Mn3PtZn4 (Cmmm)

This crystal was built from Mn3CuZn4 (Cmmm; itself made from MnZn by substitution) by replacing Cu by Pt.

How was it computed?
Quantum ESPRESSO relaxed the cell in PBEsol, with GBRV 1.5 ultrasoft PBEsol pseudopotentials, cutoffs of 50 Ry for the orbitals and 400 Ry for the density, and Gaussian smearing of 0.1 eV. A copy was also relaxed with the machine-learned potential SevenNet-l3i5.

Computing times, on virtual CPUs of a shared server
Method | k-points | One run
PBEsol (Quantum ESPRESSO) | 7×7×10 | 2.9 min on 16 CPUs
SevenNet-l3i5 | n/a | under 1 s on 1 CPU
One run is the wall time to compute the 8-atom cell from scratch, at fixed geometry with those k-points, plus any analysis of its bands, orbitals and charges, which differs between methods.

The density of states is a broadened average over interpolated bands, and can be 20% or more from the value at the Fermi level itself. The formation energy's elemental references include antiferromagnetic fcc Mn. The spins were started parallel, and another order may lie lower.

What does the calculation predict?
Property | PBEsol | SevenNet-l3i5
Formation energy (eV/atom) | −0.077 | −0.114
Spin moment per atom (μB) | 1.15 | n/a
Volume per atom (Å³) | 13.21 | 13.93
Bulk modulus (GPa) | n/a | 94
Density of states at E_F (states/eV per atom) | 0.65 | n/a

It has no band gap in PBEsol, and the states at the Fermi level are mainly Mn d.

What is known of its stability?
At 0 K, SevenNet-l3i5 finds a vibration that is very soft or unstable.

Where are the atoms?
The crystal is orthorhombic (Cmmm). Its primitive cell in POSCAR format:
Mn3PtZn4
1.0
-3.8701 0 3.611
3.8701 0 3.611
0 3.78 0
Mn Pt Zn
3 1 4
Direct
0.2534 0.7466 0.5
0.5 0.5 0
0.7466 0.2534 0.5
0 0 0
0 0.5 0
0.2539 0.2539 0.5
0.5 0 0
0.7461 0.7461 0.5